Relaxed structures: AlGeSb

In AlGeSb, every Ge atom was replaced by Si, Sn or Pb. Each began in the structure of AlGeSb, and the atoms and the lattice relaxed within its symmetry.

AlGeSb (P-3m1), relaxed in BLYP (VASP):
{"group": "P-3m1", "cell": {"a": 4.403, "c": 10.854}, "sites": [["Al", "2c", 0, 0, 0.1211], ["Ge", "2d", "1/3", "2/3", 0.4644], ["Sb", "2d", "1/3", "2/3", 0.2114]]}

AlSiSb (P-3m1), relaxed in PBEsol (GPAW):
{"group": "P-3m1", "cell": {"a": 4.161, "c": 10.478}, "sites": [["Al", "2c", 0, 0, 0.1228], ["Sb", "2d", "1/3", "2/3", 0.223], ["Si", "2d", "1/3", "2/3", 0.4688]]}

AlSiSb (P-3m1), relaxed in BLYP (VASP):
{"group": "P-3m1", "cell": {"a": 4.294, "c": 10.712}, "sites": [["Al", "2c", 0, 0, 0.122], ["Sb", "2d", "1/3", "2/3", 0.2195], ["Si", "2d", "1/3", "2/3", 0.4675]]}

AlSnSb (P-3m1), relaxed in PBEsol (GPAW):
{"group": "P-3m1", "cell": {"a": 4.459, "c": 10.946}, "sites": [["Al", "2c", 0, 0, 0.1178], ["Sb", "2d", "1/3", "2/3", 0.1973], ["Sn", "2d", "1/3", "2/3", 0.4544]]}

AlSnSb (P-3m1), relaxed in BLYP (VASP):
{"group": "P-3m1", "cell": {"a": 4.62, "c": 11.331}, "sites": [["Al", "2c", 0, 0, 0.116], ["Sb", "2d", "1/3", "2/3", 0.1959], ["Sn", "2d", "1/3", "2/3", 0.4541]]}

AlPbSb (P-3m1), unstable to distortion according to a learned potential, relaxed in PBEsol (GPAW):
{"group": "P-3m1", "cell": {"a": 4.496, "c": 11.381}, "sites": [["Al", "2c", 0, 0, 0.1138], ["Pb", "2d", "1/3", "2/3", 0.4439], ["Sb", "2d", "1/3", "2/3", 0.1881]]}

AlPbSb (P-3m1), unstable to distortion according to a learned potential, relaxed in BLYP (VASP):
{"group": "P-3m1", "cell": {"a": 4.67, "c": 11.833}, "sites": [["Al", "2c", 0, 0, 0.1116], ["Pb", "2d", "1/3", "2/3", 0.4434], ["Sb", "2d", "1/3", "2/3", 0.1862]]}

AlSnSb (P-3m1), held on the lattice of AlGeSb, relaxed in r2SCAN (VASP):
{"group": "P-3m1", "cell": {"a": 4.266, "c": 10.58}, "sites": [["Al", "2c", 0, 0, 0.1167], ["Sb", "2d", "1/3", "2/3", 0.1954], ["Sn", "2d", "1/3", "2/3", 0.4521]]}

AlSnSb (P-3m1), held on the lattice of AlGeSb, relaxed in PBEsol (GPAW):
{"group": "P-3m1", "cell": {"a": 4.248, "c": 10.553}, "sites": [["Al", "2c", 0, 0, 0.117], ["Sb", "2d", "1/3", "2/3", 0.1957], ["Sn", "2d", "1/3", "2/3", 0.452]]}

AlSnSb (P-3m1), held on the lattice of AlGeSb, relaxed in BLYP (VASP):
{"group": "P-3m1", "cell": {"a": 4.403, "c": 10.855}, "sites": [["Al", "2c", 0, 0, 0.1158], ["Sb", "2d", "1/3", "2/3", 0.1942], ["Sn", "2d", "1/3", "2/3", 0.4526]]}
